Computed properties of Cs2AgAuO2 (Amm2)

Cs2AgAuO2 was built from CsCuO (Cmcm) by replacing Cu by Au, then making a 2 + 2 superlattice of Au and Ag (001) planes.

Structure relaxed by r2SCAN in the program VASP. Also run on that structure: the hybrid HSE06@PBE (GPAW). Relaxed separately: PBEsol (VASP) and the machine-learned potential SevenNet-0.

Computing times, on virtual CPUs of a shared server
Method | k-points | One run
r2SCAN (VASP) | 5×5×2 | not given
r2SCAN (GPAW) | 5×5×2 | 33 min on 8 CPUs
PBEsol (VASP) | 5×5×2 | not given
r2SCAN+D3(BJ) (VASP) | 5×5×2 | not given
HSE06@PBE (GPAW) | 3×3×1 | 1.9 min on 6 CPUs
SevenNet-0 | n/a | under 1 s on 1 CPU
One run is the wall time to compute the 12-atom cell from scratch, at fixed geometry with those k-points, plus any analysis of its bands, orbitals and charges, which differs between methods.

The HSE06@PBE k-mesh misses a band edge, which was reached by a step of 0.10 eV along the r2SCAN bands. In r2SCAN, the conduction edge lies off the points of symmetry and was only roughly located, which at times puts the electron mass 10% or more off.

data_Cs2AgAuO2
_symmetry_space_group_name_H-M 'Amm2'
_symmetry_Int_Tables_number 38
_cell_length_a 11.366
_cell_length_b 5.823
_cell_length_c 10.985
_cell_angle_alpha 90
_cell_angle_beta 90
_cell_angle_gamma 90
loop_
_atom_site_label
_atom_site_fract_x
_atom_site_fract_y
_atom_site_fract_z
O1 0.2571 0 0.3663
O2 0.5 0 0.6447
O3 0 0 0.6217
Ag1 0.3785 0 0.5062
Au1 0.1294 0 0.4943
Cs1 0.2501 0 0.8048
Cs2 0.5 0 0.2038
Cs3 0 0 0.1866

Band gap (eV): r2SCAN gives 1.67, HSE06@PBE gives 2.49, PBEsol gives 1.42
Formation energy (eV/atom): r2SCAN gives −0.905, PBEsol gives −0.821, SevenNet-0 gives −0.833
Volume per atom (Å³): r2SCAN gives 30.29, PBEsol gives 29.35, SevenNet-0 gives 31.48
Harmonic-mean electron mass (m_e): r2SCAN gives 0.938, PBEsol gives 1.026
Harmonic-mean hole mass (m_e): r2SCAN gives 0.64, PBEsol gives 0.56

In r2SCAN the gap is indirect; the valence edge is mainly Au d and Ag d.

At 0 K, PBEsol finds a vibration that is very soft or unstable.